Computed properties of NbMo5 (P2/m)

The starting structure is that of Mo (Im-3m), with 1/6 of the Mo replaced by Nb in one ordered arrangement.

The geometry is from PBE (420 eV cutoff) under symmetry constraints. Values from the machine-learned potential PET-MAD-S 1.6 follow a separate relaxation.

Computing times, on virtual CPUs of a shared Intel Xeon (Granite Rapids) server
Method | k-points | Work | Runs | Total CPU time
PBE | 7×4×1 or 13×8×5 | 4 cells of 6 to 24 atoms, relaxed, some with phonons and elastic constants | 69 | 1.9 h
r2SCAN | 7×4×1 or 13×8×5 | 4 cells of 6 to 24 atoms, relaxed | 17 | 55 min
PET-MAD-S 1.6 | n/a | 4 cells of 6 to 24 atoms, relaxed, some with phonons and elastic constants | 62 | 0.4 min
This crystal was computed as one of a series. A total includes any relaxation, mostly from another method's geometry, and further runs for band edges, spin states, other properties or references, whose cells and meshes can differ.

The density of states is a broadened average over interpolated bands, and can be 20% or more from the value at the Fermi level itself.

Property | PBE | PET-MAD-S 1.6
Formation energy (eV/atom) | −0.053 | −0.029
Volume per atom (Å³) | 16.12 | 16.10
Bulk modulus (GPa) | 244 | 170
Density of states at E_F (states/eV per atom) | 0.53 | n/a
Shear modulus (GPa) | 108 | 90
Debye temperature from elasticity (K) | 436 | 398
Highest phonon at Γ (cm⁻¹) | 258 | 221

It has no band gap in PBE, and the states at the Fermi level are mainly Mo d.

At 0 K, PBE finds no imaginary vibration at the zone centre.

The crystal is monoclinic (P2/m). Its primitive cell in extended XYZ format, in Å:
6
Lattice="2.7542 0 0.0002 0 4.495 0 0.0007 0 7.8143" pbc="T T T"
Nb 0 2.248 3.907
Mo 0 0 0
Mo 0.917 0 2.575
Mo 1.82 2.248 1.275
Mo 1.838 0 5.24
Mo 0.935 2.248 6.54